Relaxed structures: Ga3ScO6

The Sc and Ga atoms of Ga3ScO6 were arranged in different patterns on the sites that they share. All patterns used one cell of 20 atoms with 8 of these sites, and the atoms and the lattice relaxed.

Ga3ScO6 (R3), relaxed in r2SCAN:
{"group": "R3", "cell": {"a": 5.071, "c": 13.658}, "sites": [["Ga", "3a", 0, 0, 0.1467], ["Ga", "3a", 0, 0, 0.3567], ["Ga", "3a", 0, 0, 0.8531], ["O", "9b", 0.0249, 0.67, 0.4188], ["O", "9b", 0.0482, 0.3608, 0.9154], ["Sc", "3a", 0, 0, 0.6409]]}

Ga3ScO6 (R3), relaxed in r2SCAN+D3(BJ):
{"group": "R3", "cell": {"a": 5.059, "c": 13.612}, "sites": [["Ga", "3a", 0, 0, 0.1465], ["Ga", "3a", 0, 0, 0.3566], ["Ga", "3a", 0, 0, 0.853], ["O", "9b", 0.0249, 0.6701, 0.4188], ["O", "9b", 0.0485, 0.3608, 0.9155], ["Sc", "3a", 0, 0, 0.6407]]}

Ga3ScO6 (R-3), R-3 order with 50% unlike pairs, relaxed in r2SCAN:
{"group": "R-3", "cell": {"a": 5.067, "c": 27.386}, "sites": [["Ga", "6c", 0, 0, 0.0708], ["Ga", "6c", 0, 0, 0.1758], ["Ga", "6c", 0, 0, 0.3226], ["O", "18f", 0.0001, 0.6902, 0.6263], ["O", "18f", 0.0175, 0.3055, 0.8746], ["Sc", "6c", 0, 0, 0.4285]]}

Ga3ScO6 (R-3), R-3 order with 50% unlike pairs, relaxed in PBE:
{"group": "R-3", "cell": {"a": 5.13, "c": 27.725}, "sites": [["Ga", "6c", 0, 0, 0.0706], ["Ga", "6c", 0, 0, 0.1759], ["Ga", "6c", 0, 0, 0.3222], ["O", "18f", 0.0004, 0.309, 0.3739], ["O", "18f", 0.0149, 0.3052, 0.8745], ["Sc", "6c", 0, 0, 0.4286]]}

Ga3ScO6 (R-3), R-3 order with 50% unlike pairs, relaxed in r2SCAN+D3(BJ):
{"group": "R-3", "cell": {"a": 5.056, "c": 27.296}, "sites": [["Ga", "6c", 0, 0, 0.0708], ["Ga", "6c", 0, 0, 0.1758], ["Ga", "6c", 0, 0, 0.3226], ["O", "18f", 0.0002, 0.6903, 0.6263], ["O", "18f", 0.0177, 0.3056, 0.8746], ["Sc", "6c", 0, 0, 0.4286]]}

Ga3ScO6 (R32), relaxed in r2SCAN:
{"group": "R32", "cell": {"a": 5.069, "c": 27.39}, "sites": [["Ga", "6c", 0, 0, 0.0537], ["Ga", "6c", 0, 0, 0.1956], ["Ga", "6c", 0, 0, 0.4487], ["O", "9d", 0, 0.7107, 0], ["O", "9e", 0, 0.6959, 0.5], ["O", "18f", 0.0011, 0.312, 0.7525], ["Sc", "6c", 0, 0, 0.3013]]}

Ga3ScO6 (R32), relaxed in PBE:
{"group": "R32", "cell": {"a": 5.132, "c": 27.72}, "sites": [["Ga", "6c", 0, 0, 0.0537], ["Ga", "6c", 0, 0, 0.1955], ["Ga", "6c", 0, 0, 0.4483], ["O", "9d", 0, 0.7089, 0], ["O", "9e", 0, 0.6963, 0.5], ["O", "18f", 0.0004, 0.3104, 0.7521], ["Sc", "6c", 0, 0, 0.3015]]}

Ga3ScO6 (R32), relaxed in r2SCAN+D3(BJ):
{"group": "R32", "cell": {"a": 5.057, "c": 27.304}, "sites": [["Ga", "6c", 0, 0, 0.0537], ["Ga", "6c", 0, 0, 0.1956], ["Ga", "6c", 0, 0, 0.4487], ["O", "9d", 0, 0.7108, 0], ["O", "9e", 0, 0.6958, 0.5], ["O", "18f", 0.0012, 0.3121, 0.7525], ["Sc", "6c", 0, 0, 0.3013]]}

Ga3ScO6 (R-3), R-3 order with 29% unlike pairs, relaxed in r2SCAN:
{"group": "R-3", "cell": {"a": 5.072, "c": 27.309}, "sites": [["Ga", "6c", 0, 0, 0.0715], ["Ga", "6c", 0, 0, 0.3221], ["Ga", "6c", 0, 0, 0.4247], ["O", "18f", 0.0004, 0.3053, 0.374], ["O", "18f", 0.0169, 0.708, 0.1225], ["Sc", "6c", 0, 0, 0.18]]}

Ga3ScO6 (R-3), R-3 order with 29% unlike pairs, relaxed in PBE:
{"group": "R-3", "cell": {"a": 5.136, "c": 27.62}, "sites": [["Ga", "6c", 0, 0, 0.0747], ["Ga", "6c", 0, 0, 0.1781], ["Ga", "6c", 0, 0, 0.4286], ["O", "18f", 0.0003, 0.6956, 0.8742], ["O", "18f", 0.0148, 0.3082, 0.6229], ["Sc", "6c", 0, 0, 0.3201]]}

Ga3ScO6 (R-3), R-3 order with 29% unlike pairs, relaxed in r2SCAN+D3(BJ):
{"group": "R-3", "cell": {"a": 5.061, "c": 27.22}, "sites": [["Ga", "6c", 0, 0, 0.0753], ["Ga", "6c", 0, 0, 0.1779], ["Ga", "6c", 0, 0, 0.4285], ["O", "18f", 0.0004, 0.6951, 0.874], ["O", "18f", 0.0171, 0.3089, 0.6225], ["Sc", "6c", 0, 0, 0.32]]}
